Orthorhombic AgCu3Au2Sn2 from first principles

AgCu3Au2Sn2 was built from AgCu3Ni2Sn2 (Amm2; itself made from Ni3Sn by substitution) by replacing Ni by Au.

How was it computed?
PBE: plane-wave DFT (GPAW), gave the structure
MACE-MPA-0: machine-learned potential, relaxed for itself

Computing times, on virtual CPUs of a shared server
Method | k-points | One run
PBE (GPAW) | 9×8×8 | 3.2 min on 8 CPUs
LAK (VASP) | 9×8×8 | not given
MACE-MPA-0 | n/a | under 1 s on 1 CPU
One run is the wall time to compute the 8-atom cell from scratch, at fixed geometry with those k-points, plus any analysis of its bands, orbitals and charges, which differs between methods.

A machine-learned potential finds that this structure, once disturbed, distorts and gains at least 6 meV per atom. The density of states is a broadened average over interpolated bands, and can be 20% or more from the value at the Fermi level itself.

What does the calculation predict?
Method | Formation energy (eV/atom) | Volume per atom (Å³) | Bulk modulus (GPa) | Density of states at E_F (states/eV per atom)
PBE | 0.009 | 17.35 | n/a | 0.27
MACE-MPA-0 | 0.019 | 17.34 | 86 | n/a

It has no band gap in PBE.

What is known of its stability?
At 0 K, MACE-MPA-0 finds it unstable, with imaginary vibration in a supercell of 64 atoms (down to 41i cm⁻¹).

Where are the atoms?
The crystal is orthorhombic (Amm2). Its primitive cell in JSON:
{"lattice_angstrom": [[0.0, -4.4289, 0.0], [-5.1603, 0.0, 3.0372], [-5.1603, 0.0, -3.0372]], "species": ["Au", "Au", "Cu", "Cu", "Cu", "Ag", "Sn", "Sn"], "fractional": [[0.0, 0.319, 0.8412], [0.0, 0.8412, 0.319], [0.5, 0.1705, 0.6632], [0.5, 0.6632, 0.1705], [0.5, 0.1617, 0.1617], [0.0, 0.8428, 0.8428], [0.5, 0.6674, 0.6674], [0.0, 0.3342, 0.3342]]}